Hexagonal Cs3FeNi2F9 from first principles

The starting structure is that of CsFeF3 (P63/mmc), with the Fe on one of its sites replaced by Ni.

VASP relaxed the atoms and the lattice in PBE+U, with PBE PAW potentials (F, Fe_pv, Ni_pv, Cs_sv), a 520 eV cutoff, Gaussian smearing of 0.05 eV, U = 5.3 eV on Fe d, U = 6.2 eV on Ni d and 4×4×2 k-points along the computed cell's own vectors. r2SCAN was run once at that geometry, with no U, from the same starting spins. The spins are collinear and spin–orbit coupling is left out, so no moment has an orbital part. An atom's moment is the part within a sphere round it, so the atoms' moments needn't add up to the cell's. In a test, such moments on V to Ni lay typically 0.2 to 0.4 μB from measured ordered moments. In a test, a search of spin orders like the one below ended with antiparallel spins for three in four known antiferromagnets, and with parallel ones for seven in eight ferromagnets.

Computing times, on virtual CPUs of a shared Intel Xeon server
Method | k-points | Work | Runs | Total CPU time
PBE+U (VASP) | 4×4×2 | 1 cell of 30 atoms, relaxed | 6 | 6.7 h
r2SCAN (VASP) | 4×4×2 | 1 cell of 30 atoms, fixed geometry | 1 | 95 min
A total includes any relaxation, mostly from another method's geometry, and further runs for band edges, spin states, other properties or references, whose cells and meshes can differ.

The PBE+U formation energy is against the pure elements, each relaxed by the same method but with no U on Fe or Ni. It includes the fitted corrections of Wang et al. (2021) that the Materials Project uses: −0.462 eV for each F, −2.256 eV for each Fe and −2.541 eV for each Ni. In a test on known compounds, such values lay typically 0.05 eV per atom from measured enthalpies, and over 0.18 in one case of ten. It doesn't show whether the crystal is stable against other compounds.

Property | Method and value
Net spin moment of the 30-atom cell | PBE+U gives 0.00 μB, r2SCAN gives 0.00 μB
Formation energy | PBE+U gives −2.672 eV/atom
Volume | PBE+U gives 16.29 Å³ per atom

In PBE+U the state given has antiparallel spins that cancel, and a gap at the computed k-points. Its spins started with sizes of 5 μB on Fe and 3 μB on Ni. The crystal was first relaxed from a start with parallel spins, and two other patterns of signs were then tried at that geometry. The lower lay 15 meV per atom of Fe or Ni below the first state, so it was relaxed in its turn and is the one given. The first had parallel spins, with a net moment of 16.00 μB for this cell. An order that wasn't tried may lie lower. The relaxation kept the symmetry of the atoms and their starting spins. Any distortions of under 0.02 Å were then averaged out.

The crystal is hexagonal (P63/mmc). Its 30-atom cell in extended XYZ format, in Å:
30
Lattice="6.189 0 0 -3.0945 5.3598 0 0 0 14.7356" pbc="T T T"
F -1.518 4.449 8.529
F 0 1.821 13.574
F 1.518 4.449 13.574
F -1.518 4.449 13.574
F 4.612 0.91 6.206
F 1.577 0.91 1.161
F -1.303 2.821 11.052
F 3.095 0.281 3.684
F 1.791 2.539 3.684
F 1.303 2.821 11.052
F 0 5.078 11.052
F 4.398 2.539 3.684
F 1.518 4.449 8.529
F 3.095 3.539 1.161
F 4.612 0.91 1.161
F 1.577 0.91 6.206
F 0 1.821 8.529
F 3.095 3.539 6.206
Fe 0 0 7.368
Fe 0 0 0
Ni 3.095 1.787 2.272
Ni 0 3.573 9.64
Ni 0 3.573 12.463
Ni 3.095 1.787 5.095
Cs 0 0 11.052
Cs 0 0 3.684
Cs 3.095 1.787 8.795
Cs 0 3.573 1.427
Cs 0 3.573 5.94
Cs 3.095 1.787 13.308

Spin moments in μB, in the same order of atoms:
PBE+U: 0.00 0.00 0.00 0.00 0.00 0.00 0.00 0.00 0.00 0.00 0.00 0.00 0.00 0.00 0.00 0.00 0.00 0.00 3.78 −3.78 1.83 −1.83 1.83 −1.83 0.00 0.00 0.00 0.00 0.00 0.00
r2SCAN: 0.00 0.00 0.00 0.00 0.00 0.00 0.00 0.00 0.00 0.00 0.00 0.00 0.00 0.00 0.00 0.00 0.00 0.00 3.68 −3.68 1.74 −1.74 1.74 −1.74 0.00 0.00 0.00 0.00 0.00 0.00